Hexagonal Ta5Ni from first principles

Ta5Ni was derived from Ti5Ni (P63/mmc) by replacing Ti by Ta.

Method
VASP relaxed the cell in r2SCAN, with PBE PAW potentials (Ni, Ta_pv), a 450 eV cutoff, Gaussian smearing of 0.1 eV. A copy was also relaxed with the machine-learned potential MACE-MPA-0.

Computing times, on virtual CPUs of a shared Intel Xeon server
Method | k-points | One run
r2SCAN (VASP) | 6×6×4 | not given
r2SCAN (GPAW) | 6×6×4 | 7.2 min on 8 CPUs
SCAN+rVV10 (VASP) | 6×6×4 | not given
MACE-MPA-0 | n/a | under 1 s on 1 CPU
One run is the wall time to compute the 12-atom cell from scratch, at fixed geometry with those k-points, plus any analysis of its bands, orbitals and charges, which differs between methods.

The properties listed below are for a state with no moment on Ni. The density of states is a broadened average over interpolated bands, and can be 20% or more from the value at the Fermi level itself.

Properties
Property | Method and value
Formation energy (eV/atom) | r2SCAN gives 0.046, MACE-MPA-0 gives 0.061
Volume per atom (Å³) | r2SCAN gives 17.24, MACE-MPA-0 gives 17.21
Bulk modulus (GPa) | MACE-MPA-0 gives 201
Density of states within 0.4 eV of E_F (states/eV per atom) | r2SCAN gives 0.86

It has no band gap in r2SCAN, and the states at the Fermi level are mainly Ta d. The force field EAM disagrees on the bulk modulus, giving 138 GPa.

Stability
At 0 K, MACE-MPA-0 finds no imaginary vibration in a supercell of 48 atoms. In r2SCAN it is unstable against its elements.

Structure
The crystal is hexagonal, P63/mmc (No. 194), with a = 5.356 Å, c = 8.325 Å. Its sites are Ta 4f (1/3, 2/3, 0.060), 6h (0.3391, 0.1696, 1/4); Ni 2a (0, 0, 0).